Magnetic moments of Mn6PbO8 (Fm-3m)

The starting structure is that of Cu6PbO8 (Fm-3m), with Cu replaced by Mn.

Method
VASP relaxed the atoms and the lattice in PBE+U, with PBE PAW potentials (O, Mn_pv, Pb_d), a 520 eV cutoff, Gaussian smearing of 0.05 eV, U = 3.9 eV on Mn d and 4×4×4 k-points along the computed cell's own vectors. r2SCAN was run once at that geometry, with no U, from the same starting spins. The spins are collinear and spin–orbit coupling is left out, so no moment has an orbital part. An atom's moment is the part within a sphere round it, so the atoms' moments needn't add up to the cell's. In a test, such moments on V to Ni lay typically 0.2 to 0.4 μB from measured ordered moments. In a test, a search of spin orders like the one below ended with antiparallel spins for three in four known antiferromagnets, and with parallel ones for seven in eight ferromagnets.

Computing times, on virtual CPUs of a shared server
Method | k-points | Work | Runs | Total CPU time
PBE+U (VASP) | 4×4×4 | 1 cell of 15 atoms, relaxed | 7 | 70 min
r2SCAN (VASP) | 4×4×4 | 1 cell of 15 atoms, fixed geometry | 1 | 12 min
A total includes any relaxation, mostly from another method's geometry, and further runs for band edges, spin states, other properties or references, whose cells and meshes can differ.

A machine-learned potential finds that the relaxed structure, once disturbed, distorts and gains about 7 meV per atom or more. In a metal, r2SCAN tends to overstate moments. The PBE+U formation energy is against the pure elements, each relaxed by the same method but with no U on Mn. It includes the fitted corrections of Wang et al. (2021) that the Materials Project uses: −0.687 eV for each O and −1.668 eV for each Mn. In a test on known compounds, such values lay typically 0.05 eV per atom from measured enthalpies, and over 0.18 in one case of ten. It doesn't show whether the crystal is stable against other compounds.

Structure
The crystal is cubic, Fm-3m (No. 225), with a = 9.833 Å. These and the sites are of the conventional cell, and the computed one has 15 atoms.

Element | Site | Position | Spin moment in PBE+U (μB) | Spin moment in r2SCAN (μB)
O | 32f | 0.1461, 0.1461, 0.3539 | −0.11 | −0.01
Mn | 24d | 0, 1/4, 1/4 | 4.35 | 4.15
Pb | 4b | 0, 0, 1/2 | −0.15 | −0.02

Results
Property | Method and value
Net spin moment of the 15-atom cell | PBE+U gives 26.01 μB, r2SCAN gives 25.99 μB
Formation energy | PBE+U gives −1.651 eV/atom
Volume | PBE+U gives 15.84 Å³ per atom

In PBE+U the state given has parallel spins, and no gap or one of under 0.1 eV. Its spins started with sizes of 5 μB on Mn. The crystal was first relaxed from a start with parallel spins, and two other patterns of signs were then tried at that geometry. The first state is the one given. The nearest other had antiparallel spins that don't cancel, with a net moment of 16.88 μB for this cell, and lay 37 meV per atom of Mn above it. An order that wasn't tried may lie lower. The relaxation kept the symmetry of the atoms and their starting spins. Any distortions of under 0.02 Å were then averaged out.